Relaxed structures: FeCoNi

Films of FeCoNi with (100) faces were cut to different thicknesses. Each has the bulk's composition, and bare surfaces. The in-plane lattice was held at the bulk's, and all atoms relaxed.

The (100) surface of FeCoNi (I4mm), 3.7 Å film, spin-polarized, relaxed in PBEsol (VASP):
9
Lattice="10.6228 0 0 0 2.4539 0 0 0 15.4539" pbc="T T F"
Ni 1.784 1.227 6.549
Fe 5.262 1.227 6.595
Co 8.889 1.227 6.627
Fe 0.061 0 7.727
Co 3.47 0 7.727
Ni 7.091 0 7.727
Co 8.889 1.227 8.826
Ni 1.784 1.227 8.904
Fe 5.262 1.227 8.858

The (100) surface of FeCoNi (I4mm), 4.9 Å film, spin-polarized, relaxed in PBEsol (VASP):
12
Lattice="10.6228 0 0 0 2.4539 0 0 0 16.6809" pbc="T T F"
Ni 1.855 1.227 6.576
Fe 5.126 1.227 6.618
Co 8.956 1.227 6.613
Ni 7.051 0 7.463
Fe 0.135 0 7.69
Co 3.433 0 7.816
Co 8.745 1.227 8.865
Fe 5.446 1.227 8.991
Ni 1.739 1.227 9.218
Co 3.645 0 10.068
Ni 7.167 0 10.105
Fe 10.438 0 10.063

The (100) surface of FeCoNi (I4mm), 6.1 Å film, spin-polarized, relaxed in PBEsol (VASP):
15
Lattice="10.6228 0 0 0 2.4539 0 0 0 17.9078" pbc="T T F"
Ni 1.798 1.227 6.576
Fe 5.261 1.227 6.583
Co 8.89 1.227 6.634
Fe 0.029 0 7.664
Co 3.509 0 7.706
Ni 7.082 0 7.654
Ni 1.766 1.227 8.954
Fe 5.338 1.227 8.954
Co 8.804 1.227 8.954
Fe 0.029 0 10.243
Co 3.509 0 10.202
Ni 7.082 0 10.254
Ni 1.798 1.227 11.332
Fe 5.261 1.227 11.324
Co 8.89 1.227 11.274
